Relaxed structures: GaAlAs2

One point defect at a time was put into GaAlAs2: As-on-Al antisite; As interstitial; Cu interstitial. The perfect cell has 32 atoms. Its lattice was held, and the atoms relaxed.

A neutral As interstitial in GaAlAs2 (P-4m2), 32-atom cell, relaxed in PBE (GPAW):
33
Lattice="8.141 0 5.7423 0 8.141 5.7423 0 -8.141 5.7423" pbc="T T T"
As 0.002 -1.869 1.534
As 0.086 2.034 1.495
Al 2.043 -2.039 2.913
As 2.513 0.068 4.105
As 2.062 -4.043 4.334
As 0.602 1.366 5.041
Ga 0.012 -8.066 5.75
Ga 0.009 -4.158 5.734
Ga 4.26 0.082 5.834
Ga 0.08 4.296 5.818
As 4.07 -2.033 7.127
As 4.061 6.092 7.244
As 4.238 2.091 7.288
As 0.115 2.318 7.349
Al 2.186 -5.979 8.566
Al 6.043 -2.143 8.561
Al 2.109 -1.961 8.622
Al 2.175 2.106 8.65
Al 6.077 6.072 8.683
Al 6.297 1.982 8.789
As 5.711 -0.163 9.943
As 6.126 -4.119 10.029
As 1.978 0.061 10.026
As 2.109 -3.97 10.056
As 6.189 4.08 10.106
Ga 4.117 4.104 11.436
Ga 4.131 -4.057 11.517
Ga 7.551 -0.529 11.467
Ga 3.884 -0.017 11.571
As 4.157 2.093 12.859
As 8.127 -2.223 13.057
Al 6.133 2.011 14.339
As 6.183 0.001 15.773

A neutral Cu interstitial in GaAlAs2 (P-4m2), 32-atom cell, relaxed in PBE (GPAW):
{"group": "I-42m", "cell": {"a": 11.513, "c": 11.485}, "sites": [["Al", "8f", 0, 0.2507, 0], ["Al", "8g", 0, 0.2495, 0.5], ["As", "8i", 0.1251, 0.1251, 0.1227], ["As", "8i", 0.1278, 0.1278, 0.6272], ["As", "16j", 0.1238, 0.3752, 0.3772], ["Cu", "2b", 0, 0, 0.5], ["Ga", "4d", 0, 0.5, 0.25], ["Ga", "4e", 0, 0, 0.2471], ["Ga", "8i", 0.246, 0.246, 0.2547]]}
